Relaxed structures: GeS

Biaxial strain was applied to GeS in the (100) plane. Positive strain is tensile. The atoms and the rest of the lattice relaxed, so that the only stress is the imposed one.

GeS (Pnma), -2.4% biaxial strain in the (100) plane, relaxed in rev-vdW-DF2 (VASP):
{"group": "Pnma", "cell": {"a": 10.652, "b": 3.596, "c": 4.175}, "sites": [["Ge", "4c", 0.1228, 0.25, 0.1211], ["S", "4c", 0.1495, 0.75, 0.5112]]}

GeS (Pnma), -1.2% biaxial strain in the (100) plane, relaxed in rev-vdW-DF2 (VASP):
{"group": "Pnma", "cell": {"a": 10.612, "b": 3.64, "c": 4.227}, "sites": [["Ge", "4c", 0.123, 0.25, 0.1237], ["S", "4c", 0.1495, 0.75, 0.5077]]}

GeS (Pnma), +2.4% biaxial strain in the (100) plane, other dimensions held, relaxed in rev-vdW-DF2 (VASP):
{"group": "Pnma", "cell": {"a": 10.566, "b": 3.773, "c": 4.381}, "sites": [["Ge", "4c", 0.1239, 0.25, 0.1319], ["S", "4c", 0.1505, 0.75, 0.4973]]}
